Relaxed structures: BiTeCl

In BiTeCl, every Te atom was replaced by S or Se. Each began in the structure of BiTeCl, and the atoms and the lattice relaxed within its symmetry.

BiTeCl (P63mc), relaxed in PBEsol+D3(BJ) (GPAW):
{"group": "P6_3mc", "cell": {"a": 4.176, "c": 11.906}, "sites": [["Bi", "2b", "1/3", "2/3", 0.1372], ["Cl", "2a", 0, 0, 0.4965], ["Te", "2b", "1/3", "2/3", 0.7843]]}

BiTeCl (P63mc), relaxed in vdW-DF-cx (SIESTA):
{"group": "P6_3mc", "cell": {"a": 4.272, "c": 12.386}, "sites": [["Bi", "2b", "1/3", "2/3", 0.1372], ["Cl", "2a", 0, 0, 0.0003], ["Te", "2b", "1/3", "2/3", 0.7807]]}

BiSCl (P63mc), relaxed in rev-vdW-DF2 (VASP):
{"group": "P6_3mc", "cell": {"a": 4.031, "c": 11.943}, "sites": [["Bi", "2b", "1/3", "2/3", 0.1491], ["Cl", "2a", 0, 0, 0.4998], ["S", "2b", "1/3", "2/3", 0.7692]]}

BiSCl (P63mc), relaxed in PBEsol+D3(BJ) (GPAW):
{"group": "P6_3mc", "cell": {"a": 3.963, "c": 11.377}, "sites": [["Bi", "2b", "1/3", "2/3", 0.1488], ["Cl", "2a", 0, 0, 0.4947], ["S", "2b", "1/3", "2/3", 0.7746]]}

BiSCl (P63mc), relaxed in vdW-DF-cx (SIESTA):
{"group": "P6_3mc", "cell": {"a": 4.048, "c": 11.688}, "sites": [["Bi", "2b", "1/3", "2/3", 0.1484], ["Cl", "2a", 0, 0, 0.4963], ["S", "2b", "1/3", "2/3", 0.7734]]}

BiSeCl (P63mc), relaxed in rev-vdW-DF2 (VASP):
{"group": "P6_3mc", "cell": {"a": 4.111, "c": 12.199}, "sites": [["Bi", "2b", "1/3", "2/3", 0.1442], ["Cl", "2a", 0, 0, 0.0002], ["Se", "2b", "1/3", "2/3", 0.7737]]}

BiSeCl (P63mc), relaxed in PBEsol+D3(BJ) (GPAW):
{"group": "P6_3mc", "cell": {"a": 4.033, "c": 11.594}, "sites": [["Bi", "2b", "1/3", "2/3", 0.1439], ["Cl", "2a", 0, 0, 0.4946], ["Se", "2b", "1/3", "2/3", 0.7795]]}

BiSeCl (P63mc), relaxed in vdW-DF-cx (SIESTA):
{"group": "P6_3mc", "cell": {"a": 4.123, "c": 11.989}, "sites": [["Bi", "2b", "1/3", "2/3", 0.1437], ["Cl", "2a", 0, 0, 0.4975], ["Se", "2b", "1/3", "2/3", 0.7768]]}

BiSeCl (P63mc), held on the lattice of BiTeCl, relaxed in rev-vdW-DF2 (VASP):
{"group": "P6_3mc", "cell": {"a": 4.266, "c": 12.565}, "sites": [["Bi", "2b", "1/3", "2/3", 0.1436], ["Cl", "2a", 0, 0, 0.0101], ["Se", "2b", "1/3", "2/3", 0.7644]]}

BiSeCl (P63mc), held on the lattice of BiTeCl, relaxed in PBEsol+D3(BJ) (GPAW):
{"group": "P6_3mc", "cell": {"a": 4.176, "c": 11.907}, "sites": [["Bi", "2b", "1/3", "2/3", 0.1434], ["Cl", "2a", 0, 0, 0.0038], ["Se", "2b", "1/3", "2/3", 0.7709]]}

BiSeCl (P63mc), held on the lattice of BiTeCl, relaxed in vdW-DF-cx (SIESTA):
{"group": "P6_3mc", "cell": {"a": 4.272, "c": 12.393}, "sites": [["Bi", "2b", "1/3", "2/3", 0.1431], ["Cl", "2a", 0, 0, 0.0078], ["Se", "2b", "1/3", "2/3", 0.7672]]}
